Orthorhombic CrB2C2 from first principles

The starting structure is that of MnB4 (Pnnm), with Mn replaced by Cr, and the B on one of its sites replaced by C.

Method
VASP relaxed the atoms and the lattice in PBE, with PBE PAW potentials (B, C, Cr_pv), a 520 eV cutoff, Gaussian smearing of 0.1 eV and 10×6×2 k-points along the computed cell's own vectors. The spins are collinear and spin–orbit coupling is left out, so no moment has an orbital part. An atom's moment is the part within a sphere round it, so the atoms' moments needn't add up to the cell's. In a test, such moments on V to Ni lay typically 0.2 to 0.4 μB from measured ordered moments. In a test, a search of spin orders like the one below ended with antiparallel spins for three in four known antiferromagnets, and with parallel ones for seven in eight ferromagnets.

Computing times, on virtual CPUs of a shared server
Method | k-points | Work | Runs | Total CPU time
PBE (VASP) | 10×6×2 | 1 cell of 20 atoms, relaxed | 10 | 1.8 h
A total includes any relaxation, mostly from another method's geometry, and further runs for band edges, spin states, other properties or references, whose cells and meshes can differ.

The atoms moved far, or the cell changed much in shape, as it relaxed. So its bonds may not be those of the starting structure. The PBE formation energy is against the pure elements, each relaxed by the same method, and has no fitted corrections. In a test on known compounds, such values lay typically 0.05 eV per atom from measured enthalpies, and over 0.18 in one case of ten. It doesn't show whether the crystal is stable against other compounds.

Results
Property | Method and value
Net spin moment of the 20-atom cell | PBE gives 0.00 μB
Formation energy | PBE gives −0.029 eV/atom
Volume | PBE gives 8.00 Å³ per atom

In PBE the state given has antiparallel spins that cancel, and no gap or one of under 0.1 eV. Its spins started with sizes of 3 μB on Cr. The cell was doubled to hold this order. The crystal was first relaxed from a start with parallel spins, and two other patterns of signs were then tried at that geometry. The lower lay 18 meV per atom of Cr below the first state, so it was relaxed in its turn and is the one given. The first had parallel spins, with a net moment of 5.04 μB for this cell. An order that wasn't tried may lie lower. The relaxation kept the symmetry of the atoms and their starting spins. Any distortions of under 0.02 Å were then averaged out.

Structure
The crystal is orthorhombic (Pnnm). Its 20-atom cell in POSCAR format:
CrB2C2
1.0
0 0 -2.7376
0 -4.7312 0
-12.3577 0 0
B C Cr
8 8 4
Direct
0.5 0.1461 0.6338
0.5 0.8539 0.8662
0 0.3539 0.8838
0 0.6461 0.6162
0.5 0.1461 0.1338
0.5 0.8539 0.3662
0 0.3539 0.3838
0 0.6461 0.1162
0.5 0.8196 0.623
0.5 0.1804 0.877
0 0.6804 0.873
0 0.3196 0.627
0.5 0.8196 0.123
0.5 0.1804 0.377
0 0.6804 0.373
0 0.3196 0.127
0.5 0.5 0.75
0 0 0
0.5 0.5 0.25
0 0 0.5

Spin moments in μB, in the same order of atoms:
PBE: 0.01 −0.01 −0.01 −0.01 −0.01 0.01 0.01 0.01 0.01 0.00 0.00 −0.01 −0.01 0.00 0.00 0.01 1.22 1.22 −1.22 −1.22